Relaxed structures from a DFT study of Bi on Si's site in SiC (F-43m)

They can include metastable forms and reference structures, such as a clean host or a free molecule. Learned potentials proposed many of the starting structures, and made any amorphous part.

A periodic cell (BiC36Si35, charge +1), relaxed in r2SCAN:
72
Lattice="0 -4.3567 8.7134 8.7134 0 4.3567 -4.3567 8.7134 0" pbc="T T T"
Bi -4.356 8.712 0
C -1.085 3.268 1.087
C 1.243 1.239 1.239
Si 2.235 -0.001 2.232
Si 0.005 2.236 2.227
Si -2.177 4.358 2.184
Si 2.18 4.369 2.183
Si 0.001 6.529 2.179
C 1.092 -1.089 3.264
C -1.081 1.096 3.254
C 3.299 1.099 3.298
C 1.107 3.295 3.29
C -1.087 5.444 3.269
C 3.262 5.461 3.274
C 1.088 7.626 3.272
Si 0.006 0.016 4.342
Si -2.174 2.179 4.348
Si 4.369 0.003 4.374
Si 2.189 2.187 4.368
Si 6.484 2.236 4.36
Si 0.003 4.357 4.359
Si 4.341 4.372 4.361
Si -2.171 6.535 4.356
Si 2.122 6.487 4.36
C 3.27 -1.09 5.446
C 1.097 1.087 5.439
C -1.066 3.253 5.421
C -3.268 5.441 5.444
C 5.446 5.449 5.448
C 5.456 1.093 5.454
C 3.27 3.274 5.454
C 1.061 5.421 5.462
C 3.116 7.473 5.599
Si 4.348 -2.181 6.536
Si 0.004 -2.127 6.477
Si 2.184 0.003 6.529
Si 0.011 2.17 6.528
Si 4.355 2.185 6.541
Si 2.171 4.346 6.545
Si -2.129 4.354 6.479
Si 6.487 0.005 6.589
Si 4.359 6.482 6.592
C -3.117 3.113 7.473
C 1.097 -1.1 7.619
C 5.417 -1.097 7.64
C -1.059 1.057 7.613
C 3.265 1.091 7.623
C 1.083 3.26 7.627
C 5.448 3.268 7.626
C -1.104 5.44 7.62
C 3.257 5.415 7.655
Si 6.524 -2.179 8.71
Si 2.231 -2.129 8.71
Si 0.017 -0.011 8.71
Si 4.354 0.004 8.71
Si -2.124 2.122 8.715
Si 2.173 2.173 8.712
Si 4.355 4.34 8.725
Si -0.014 4.353 8.698
C 5.41 -3.262 9.777
C 3.283 -1.058 9.814
C 7.619 -1.065 9.765
C 1.089 1.086 9.803
C 5.455 1.07 9.769
C -1.092 3.265 9.801
C 3.263 3.259 9.813
Si 4.353 2.125 10.842
Si 2.121 4.354 10.841
Si 4.354 -2.165 10.894
Si 6.537 0.003 10.878
C 7.472 -3.116 11.829
C 5.422 -1.053 11.974

A periodic cell (BiC72Si71, charge +1), relaxed in r2SCAN:
144
Lattice="-8.7134 -6.535 6.535 -8.7134 -6.535 -6.535 8.7134 -6.535 6.535" pbc="T T T"
Si -6.483 -6.535 -4.301
C -7.627 -7.624 -3.27
C -5.421 -5.434 -3.237
Si -10.897 -8.723 -2.166
Si -6.537 -8.716 -2.174
Si -8.715 -6.535 -2.175
Si -4.347 -6.533 -2.162
C -11.988 -9.805 -1.084
C -7.625 -9.807 -1.089
C -3.296 -9.773 -1.101
C -9.802 -7.628 -1.092
C -5.456 -7.617 -1.088
C -3.26 -5.448 -1.081
Si -10.896 -10.895 0
Si -6.535 -10.896 -0.003
Si -2.233 -10.836 0
Si -8.715 -8.718 -0.003
Si -4.37 -8.699 -0.002
Si -0.001 -8.709 -0.001
Si -6.546 -6.536 0
Si -2.17 -6.536 0
Si -4.369 -4.373 0.002
Si -0.003 -4.36 -0.001
Si -2.234 -2.233 0.001
Bi 0 -0.001 0
C -9.807 -14.151 1.083
C -11.988 -11.978 1.089
C -7.623 -11.987 1.081
C -3.265 -11.982 1.089
C -9.807 -9.804 1.085
C -5.443 -9.807 1.082
C -1.088 -9.804 1.087
C -7.63 -7.628 1.089
C -3.26 -7.625 1.081
C 1.086 -7.625 1.091
C -5.455 -5.455 1.088
C -1.086 -5.446 1.092
C -3.296 -3.299 1.101
C 1.088 -3.267 1.086
C 1.239 -11.829 1.242
C -1.241 -1.243 1.242
Si -10.897 -13.067 2.174
Si -6.535 -13.071 2.174
Si -2.232 -13.07 2.233
Si -13.061 -10.884 2.186
Si -8.718 -10.908 2.159
Si -4.36 -10.889 2.18
Si -0.001 -10.836 2.233
Si -10.894 -8.714 2.172
Si -6.533 -8.722 2.163
Si -2.178 -8.709 2.18
Si 2.181 -8.699 2.187
Si -8.715 -6.536 2.173
Si -4.345 -6.538 2.163
Si 0 -6.536 2.182
Si -2.182 -4.372 2.186
Si 2.178 -4.363 2.179
Si 0 -2.234 2.232
C -9.81 -16.306 3.238
C -7.62 -9.832 3.236
C -5.42 -7.637 3.236
C -11.987 -14.152 3.265
C -7.625 -14.156 3.265
C -3.296 -14.171 3.297
C -9.807 -11.981 3.264
C -5.444 -11.987 3.263
C -1.089 -11.982 3.264
C -11.976 -9.798 3.271
C -3.261 -9.807 3.263
C 1.096 -9.772 3.298
C -9.803 -7.623 3.269
C -1.09 -7.623 3.27
C 3.273 -7.618 3.27
C -3.273 -5.453 3.271
C 1.091 -5.449 3.269
C -1.097 -3.299 3.297
C 3.26 -3.264 3.262
Si -10.897 -15.234 4.348
Si -6.533 -10.905 4.347
Si -8.716 -8.768 4.302
Si -4.345 -8.72 4.35
Si -6.482 -6.536 4.3
Si 4.344 -4.35 4.349
Si -6.537 -15.243 4.354
Si -8.716 -13.068 4.351
Si -4.37 -13.071 4.37
Si -10.894 -10.896 4.356
Si -2.177 -10.889 4.361
Si 2.18 -10.884 4.372
Si -0.002 -8.697 4.375
Si 4.353 -8.715 4.356
Si -2.18 -6.537 4.359
Si 2.18 -6.535 4.36
Si -4.356 -4.356 4.354
Si 0.001 -4.376 4.372
C -7.474 -7.777 5.292
C -7.625 -16.34 5.447
C -9.8 -14.159 5.442
C -7.63 -11.979 5.441
C -3.26 -11.988 5.445
C 1.084 -11.979 5.446
C -9.804 -9.799 5.447
C -5.42 -9.833 5.433
C -1.091 -9.799 5.449
C -3.273 -7.624 5.445
C 5.447 -7.623 5.447
C -5.452 -5.447 5.446
C 3.271 -5.445 5.444
C -5.456 -14.157 5.453
C 3.271 -9.8 5.453
C 1.092 -7.617 5.453
C -1.093 -5.453 5.452
Si -6.482 -17.373 6.536
Si -4.348 -15.232 6.536
Si -6.547 -13.068 6.534
Si -2.17 -13.069 6.533
Si -4.345 -10.905 6.532
Si 0 -10.887 6.536
Si -6.481 -8.768 6.534
Si -2.181 -8.709 6.534
Si 2.18 -8.71 6.537
Si -4.356 -6.535 6.534
Si -0.001 -6.535 6.534
Si 4.353 -6.534 6.536
C -5.42 -16.307 7.635
C -3.26 -14.15 7.621
C -5.454 -11.982 7.614
C -1.087 -11.977 7.624
C -3.273 -9.799 7.618
C 1.09 -9.799 7.623
C -5.45 -7.623 7.623
C 3.271 -7.625 7.626
Si -4.369 -13.067 8.697
Si -2.182 -10.882 8.699
Si 2.177 -10.891 8.708
Si -4.355 -8.714 8.715
Si 0 -8.695 8.696
Si 4.344 -8.721 8.72
C -3.295 -11.969 9.771
C 1.087 -11.983 9.803
C 3.259 -9.807 9.807
Si -2.234 -13.07 10.837
Si 0.001 -10.837 10.836
C -1.241 -11.828 11.828

A periodic cell (BiC36Si35, charge +1), relaxed in HSE06:
72
Lattice="0 -4.3567 8.7134 8.7134 0 4.3567 -4.3567 8.7134 0" pbc="T T T"
Bi -4.357 8.712 0
C -1.085 3.267 1.087
C 1.231 1.228 1.228
Si 2.233 0 2.23
Si 0.005 2.233 2.225
Si -2.177 4.358 2.184
Si 2.18 4.37 2.183
Si 0 6.53 2.179
C 1.091 -1.089 3.264
C -1.081 1.093 3.254
C 3.296 1.099 3.296
C 1.106 3.293 3.289
C -1.087 5.444 3.269
C 3.264 5.46 3.274
C 1.089 7.626 3.272
Si 0.006 0.014 4.344
Si -2.174 2.179 4.347
Si 4.368 0.003 4.372
Si 2.189 2.186 4.368
Si 6.486 2.234 4.359
Si 0.003 4.356 4.359
Si 4.344 4.37 4.361
Si -2.171 6.535 4.356
Si 2.124 6.488 4.361
C 3.27 -1.09 5.445
C 1.097 1.087 5.44
C -1.067 3.254 5.422
C -3.268 5.441 5.445
C 5.446 5.449 5.447
C 5.455 1.092 5.452
C 3.27 3.274 5.453
C 1.063 5.423 5.461
C 3.127 7.484 5.587
Si 4.347 -2.181 6.536
Si 0.003 -2.129 6.48
Si 2.184 0.003 6.53
Si 0.012 2.17 6.529
Si 4.355 2.185 6.541
Si 2.172 4.346 6.545
Si -2.13 4.353 6.481
Si 6.488 0.003 6.586
Si 4.358 6.483 6.589
C -3.128 3.125 7.484
C 1.095 -1.099 7.62
C 5.418 -1.097 7.639
C -1.061 1.06 7.614
C 3.266 1.091 7.623
C 1.083 3.26 7.627
C 5.447 3.268 7.626
C -1.103 5.439 7.622
C 3.258 5.418 7.653
Si 6.524 -2.18 8.711
Si 2.229 -2.13 8.711
Si 0.015 -0.01 8.711
Si 4.354 0.004 8.711
Si -2.126 2.124 8.714
Si 2.173 2.174 8.711
Si 4.355 4.342 8.723
Si -0.012 4.353 8.7
C 5.412 -3.262 9.78
C 3.282 -1.059 9.813
C 7.619 -1.067 9.768
C 1.089 1.087 9.803
C 5.455 1.072 9.771
C -1.092 3.266 9.801
C 3.264 3.262 9.812
Si 4.355 2.128 10.843
Si 2.124 4.355 10.843
Si 4.355 -2.166 10.894
Si 6.538 0.003 10.879
C 7.483 -3.126 11.84
C 5.424 -1.055 11.975

A periodic cell (BiC36Si35, net moment 1 μB), relaxed in HSE06:
72
Lattice="0 -4.3567 8.7134 8.7134 0 4.3567 -4.3567 8.7134 0" pbc="T T T"
C -1.083 3.268 1.087
C 1.23 1.229 1.229
Si 2.232 -0.001 2.23
Si 0.005 2.234 2.224
Si -2.177 4.357 2.183
Si 2.18 4.369 2.182
Si 0.001 6.532 2.178
C 1.09 -1.089 3.264
C -1.081 1.093 3.255
C 3.297 1.099 3.296
C 1.106 3.293 3.288
C -1.087 5.445 3.268
C 3.265 5.46 3.274
C 1.089 7.627 3.273
Si 0.005 0.014 4.345
Si -2.174 2.179 4.347
Si 4.368 0.003 4.372
Si 2.189 2.187 4.368
Si 6.487 2.236 4.359
Si 0.002 4.356 4.359
Si 4.344 4.369 4.362
Si -2.171 6.536 4.357
Si 2.124 6.488 4.361
Bi 4.355 8.712 4.357
C 3.27 -1.09 5.445
C 1.097 1.087 5.439
C -1.067 3.254 5.422
C -3.269 5.441 5.444
C 5.445 5.448 5.448
C 5.456 1.092 5.452
C 3.27 3.273 5.454
C 1.062 5.421 5.461
C 3.129 7.481 5.59
Si 4.346 -2.181 6.536
Si 0.003 -2.128 6.48
Si 2.184 0.003 6.53
Si 0.011 2.171 6.528
Si 4.356 2.184 6.54
Si 2.172 4.345 6.544
Si -2.131 4.353 6.48
Si 6.488 0.003 6.587
Si 4.358 6.484 6.589
C -3.129 3.124 7.484
C 1.095 -1.098 7.62
C 5.418 -1.098 7.64
C -1.061 1.06 7.614
C 3.266 1.09 7.622
C 1.083 3.26 7.627
C 5.448 3.268 7.626
C -1.103 5.439 7.621
C 3.258 5.417 7.653
Si 6.524 -2.179 8.712
Si 2.228 -2.128 8.711
Si 0.016 -0.01 8.712
Si 4.354 0.003 8.711
Si -2.126 2.125 8.715
Si 2.174 2.175 8.711
Si 4.356 4.341 8.724
Si -0.013 4.352 8.701
C 5.411 -3.262 9.78
C 3.282 -1.06 9.813
C 7.619 -1.068 9.768
C 1.089 1.088 9.803
C 5.455 1.072 9.772
C -1.092 3.266 9.801
C 3.265 3.261 9.811
Si 4.354 2.13 10.843
Si 2.124 4.355 10.841
Si 4.354 -2.164 10.894
Si 6.537 0.002 10.879
C 7.484 -3.124 11.837
C 5.423 -1.056 11.975

A periodic cell (BiC36Si35, charge +1), relaxed in DD-RSH-CAM:
72
Lattice="0 -4.3567 8.7134 8.7134 0 4.3567 -4.3567 8.7134 0" pbc="T T T"
Bi 0 -0.001 0
C -1.084 3.268 1.088
C 1.228 1.224 1.224
Si 2.232 0.001 2.227
Si 0.006 2.23 2.223
Si -2.178 4.358 2.184
Si 2.18 4.368 2.182
Si -0.001 6.531 2.178
C 1.09 -1.087 3.263
C -1.081 1.094 3.254
C 3.297 1.097 3.295
C 1.104 3.294 3.287
C -1.087 5.444 3.268
C 3.262 5.46 3.275
C 1.09 7.627 3.271
Si 0.004 0.015 4.345
Si -2.175 2.178 4.348
Si 4.368 0.003 4.372
Si 2.188 2.185 4.366
Si 6.489 2.232 4.359
Si 0.002 4.355 4.359
Si 4.344 4.37 4.36
Si -2.173 6.536 4.356
Si 2.126 6.491 4.362
C 3.27 -1.09 5.445
C 1.096 1.088 5.44
C -1.069 3.255 5.423
C -3.269 5.441 5.445
C 5.444 5.449 5.447
C 5.457 1.092 5.452
C 3.269 3.274 5.452
C 1.062 5.422 5.458
C 3.131 7.488 5.584
Si 4.349 -2.181 6.535
Si 0.002 -2.13 6.483
Si 2.184 0.003 6.53
Si 0.01 2.17 6.529
Si 4.355 2.184 6.54
Si 2.172 4.347 6.544
Si -2.133 4.353 6.483
Si 6.49 0.003 6.585
Si 4.357 6.486 6.588
C -3.132 3.129 7.488
C 1.097 -1.1 7.622
C 5.42 -1.096 7.639
C -1.062 1.06 7.616
C 3.267 1.09 7.623
C 1.082 3.261 7.626
C 5.447 3.267 7.626
C -1.103 5.44 7.62
C 3.26 5.418 7.652
Si 6.526 -2.179 8.711
Si 2.228 -2.133 8.712
Si 0.016 -0.01 8.71
Si 4.357 0.003 8.711
Si -2.129 2.126 8.713
Si 2.174 2.174 8.711
Si 4.354 4.342 8.724
Si -0.012 4.355 8.7
C 5.414 -3.263 9.78
C 3.282 -1.059 9.812
C 7.62 -1.068 9.77
C 1.089 1.087 9.803
C 5.453 1.072 9.773
C -1.093 3.267 9.799
C 3.265 3.26 9.813
Si 4.355 2.129 10.847
Si 2.127 4.356 10.844
Si 4.355 -2.167 10.894
Si 6.537 0.002 10.881
C 7.487 -3.13 11.844
C 5.424 -1.057 11.976

A periodic cell (BiC36Si35, net moment 1 μB), relaxed in DD-RSH-CAM:
72
Lattice="0 -4.3567 8.7134 8.7134 0 4.3567 -4.3567 8.7134 0" pbc="T T T"
C -1.082 3.268 1.088
C 1.226 1.226 1.225
Si 2.23 0 2.228
Si 0.005 2.231 2.223
Si -2.178 4.357 2.183
Si 2.179 4.366 2.182
Si -0.001 6.535 2.178
C 1.089 -1.087 3.265
C -1.08 1.093 3.256
C 3.297 1.097 3.293
C 1.103 3.294 3.288
C -1.088 5.446 3.267
C 3.264 5.458 3.274
C 1.09 7.627 3.273
Si 0.004 0.015 4.348
Si -2.175 2.178 4.35
Si 4.367 0.003 4.372
Si 2.188 2.186 4.365
Si 6.491 2.234 4.359
Si 0.001 4.357 4.359
Si 4.343 4.367 4.36
Si -2.172 6.537 4.357
Si 2.127 6.491 4.361
Bi 4.354 8.71 4.358
C 3.27 -1.09 5.446
C 1.096 1.089 5.44
C -1.069 3.255 5.422
C -3.27 5.441 5.444
C 5.442 5.447 5.446
C 5.458 1.09 5.451
C 3.269 3.271 5.453
C 1.063 5.421 5.458
C 3.133 7.484 5.587
Si 4.349 -2.181 6.535
Si 0.004 -2.129 6.483
Si 2.184 0.003 6.53
Si 0.009 2.172 6.53
Si 4.356 2.182 6.539
Si 2.173 4.347 6.543
Si -2.134 4.354 6.481
Si 6.491 0.002 6.586
Si 4.359 6.487 6.587
C -3.133 3.128 7.487
C 1.095 -1.098 7.622
C 5.42 -1.097 7.639
C -1.063 1.061 7.617
C 3.267 1.089 7.624
C 1.083 3.261 7.625
C 5.448 3.266 7.625
C -1.103 5.439 7.62
C 3.261 5.419 7.651
Si 6.526 -2.179 8.712
Si 2.227 -2.131 8.711
Si 0.016 -0.008 8.711
Si 4.357 0.002 8.712
Si -2.13 2.127 8.715
Si 2.173 2.175 8.71
Si 4.356 4.342 8.722
Si -0.011 4.354 8.7
C 5.414 -3.264 9.78
C 3.282 -1.06 9.811
C 7.62 -1.068 9.771
C 1.089 1.089 9.804
C 5.453 1.072 9.775
C -1.093 3.268 9.798
C 3.267 3.26 9.81
Si 4.354 2.132 10.847
Si 2.127 4.355 10.843
Si 4.355 -2.166 10.893
Si 6.537 0.001 10.882
C 7.489 -3.127 11.84
C 5.424 -1.059 11.976
